Relaxed structures: GaAl2P3

In GaAl2P3, every Ga atom was replaced by B or In. Each began in the structure of GaAl2P3, and the atoms and the lattice relaxed within its symmetry.

GaAl2P3 (P3m1), relaxed in PBEsol+D3(BJ) (GPAW):
{"group": "P3m1", "cell": {"a": 3.845, "c": 9.412}, "sites": [["Al", "1b", "1/3", "2/3", 0.0001], ["Al", "1c", "2/3", "1/3", 0.6671], ["Ga", "1a", 0, 0, 0.3331], ["P", "1a", 0, 0, 0.0822], ["P", "1b", "1/3", "2/3", 0.7499], ["P", "1c", "2/3", "1/3", 0.4176]]}

GaAl2P3 (P3m1), relaxed in r2SCAN+D3(BJ) (VASP):
{"group": "P3m1", "cell": {"a": 3.849, "c": 9.427}, "sites": [["Al", "1b", "1/3", "2/3", 0.0004], ["Al", "1c", "2/3", "1/3", 0.6667], ["Ga", "1a", 0, 0, 0.333], ["P", "1a", 0, 0, 0.0832], ["P", "1b", "1/3", "2/3", 0.75], ["P", "1c", "2/3", "1/3", 0.4167]]}

GaAl2P3 (P3m1), relaxed in PW91 (SIESTA):
{"group": "P3m1", "cell": {"a": 3.915, "c": 9.587}, "sites": [["Al", "1b", "1/3", "2/3", 0.0001], ["Al", "1c", "2/3", "1/3", 0.667], ["Ga", "1a", 0, 0, 0.3331], ["P", "1a", 0, 0, 0.0823], ["P", "1b", "1/3", "2/3", 0.7499], ["P", "1c", "2/3", "1/3", 0.4176]]}

BAl2P3 (P3m1), relaxed in PBEsol (VASP):
{"group": "P3m1", "cell": {"a": 3.637, "c": 9.141}, "sites": [["Al", "1b", "1/3", "2/3", 0.0104], ["Al", "1c", "2/3", "1/3", 0.6524], ["B", "1a", 0, 0, 0.3276], ["P", "1a", 0, 0, 0.1124], ["P", "1b", "1/3", "2/3", 0.754], ["P", "1c", "2/3", "1/3", 0.3932]]}

BAl2P3 (P3m1), relaxed in PBEsol+D3(BJ) (GPAW):
{"group": "P3m1", "cell": {"a": 3.608, "c": 9.1}, "sites": [["Al", "1b", "1/3", "2/3", 0.01], ["Al", "1c", "2/3", "1/3", 0.6516], ["B", "1a", 0, 0, 0.3282], ["P", "1a", 0, 0, 0.113], ["P", "1b", "1/3", "2/3", 0.7542], ["P", "1c", "2/3", "1/3", 0.3931]]}

BAl2P3 (P3m1), relaxed in r2SCAN+D3(BJ) (VASP):
{"group": "P3m1", "cell": {"a": 3.637, "c": 9.094}, "sites": [["Al", "1b", "1/3", "2/3", 0.0104], ["Al", "1c", "2/3", "1/3", 0.6537], ["B", "1a", 0, 0, 0.3271], ["P", "1a", 0, 0, 0.1108], ["P", "1b", "1/3", "2/3", 0.7535], ["P", "1c", "2/3", "1/3", 0.3946]]}

InAl2P3 (P3m1), relaxed in PBEsol (VASP):
{"group": "P3m1", "cell": {"a": 3.962, "c": 9.717}, "sites": [["Al", "1b", "1/3", "2/3", 0.994], ["Al", "1c", "2/3", "1/3", 0.6735], ["In", "1a", 0, 0, 0.3314], ["P", "1a", 0, 0, 0.0699], ["P", "1b", "1/3", "2/3", 0.7498], ["P", "1c", "2/3", "1/3", 0.4314]]}

InAl2P3 (P3m1), relaxed in PBEsol+D3(BJ) (GPAW):
{"group": "P3m1", "cell": {"a": 3.93, "c": 9.638}, "sites": [["Al", "1b", "1/3", "2/3", 0.9942], ["Al", "1c", "2/3", "1/3", 0.6737], ["In", "1a", 0, 0, 0.3311], ["P", "1a", 0, 0, 0.0699], ["P", "1b", "1/3", "2/3", 0.7498], ["P", "1c", "2/3", "1/3", 0.4314]]}

InAl2P3 (P3m1), relaxed in r2SCAN+D3(BJ) (VASP):
{"group": "P3m1", "cell": {"a": 3.95, "c": 9.701}, "sites": [["Al", "1b", "1/3", "2/3", 0.9935], ["Al", "1c", "2/3", "1/3", 0.6736], ["In", "1a", 0, 0, 0.3313], ["P", "1a", 0, 0, 0.0693], ["P", "1b", "1/3", "2/3", 0.75], ["P", "1c", "2/3", "1/3", 0.4322]]}

InAl2P3 (P3m1), relaxed in PW91 (SIESTA):
{"group": "P3m1", "cell": {"a": 4.016, "c": 9.862}, "sites": [["Al", "1b", "1/3", "2/3", 0.9934], ["Al", "1c", "2/3", "1/3", 0.6738], ["In", "1a", 0, 0, 0.3315], ["P", "1a", 0, 0, 0.069], ["P", "1b", "1/3", "2/3", 0.7499], ["P", "1c", "2/3", "1/3", 0.4324]]}

InAl2P3 (P3m1), held on the lattice of GaAl2P3, relaxed in PBEsol (VASP):
{"group": "P3m1", "cell": {"a": 3.862, "c": 9.457}, "sites": [["Al", "1b", "1/3", "2/3", 0.9943], ["Al", "1c", "2/3", "1/3", 0.6747], ["In", "1a", 0, 0, 0.3302], ["P", "1a", 0, 0, 0.0689], ["P", "1b", "1/3", "2/3", 0.7496], ["P", "1c", "2/3", "1/3", 0.4323]]}

InAl2P3 (P3m1), held on the lattice of GaAl2P3, relaxed in PBEsol+D3(BJ) (GPAW):
{"group": "P3m1", "cell": {"a": 3.845, "c": 9.412}, "sites": [["Al", "1b", "1/3", "2/3", 0.9945], ["Al", "1c", "2/3", "1/3", 0.6749], ["In", "1a", 0, 0, 0.33], ["P", "1a", 0, 0, 0.069], ["P", "1b", "1/3", "2/3", 0.7495], ["P", "1c", "2/3", "1/3", 0.4322]]}

InAl2P3 (P3m1), held on the lattice of GaAl2P3, relaxed in r2SCAN+D3(BJ) (VASP):
{"group": "P3m1", "cell": {"a": 3.849, "c": 9.427}, "sites": [["Al", "1b", "1/3", "2/3", 0.994], ["Al", "1c", "2/3", "1/3", 0.6749], ["In", "1a", 0, 0, 0.3301], ["P", "1a", 0, 0, 0.0683], ["P", "1b", "1/3", "2/3", 0.7497], ["P", "1c", "2/3", "1/3", 0.433]]}
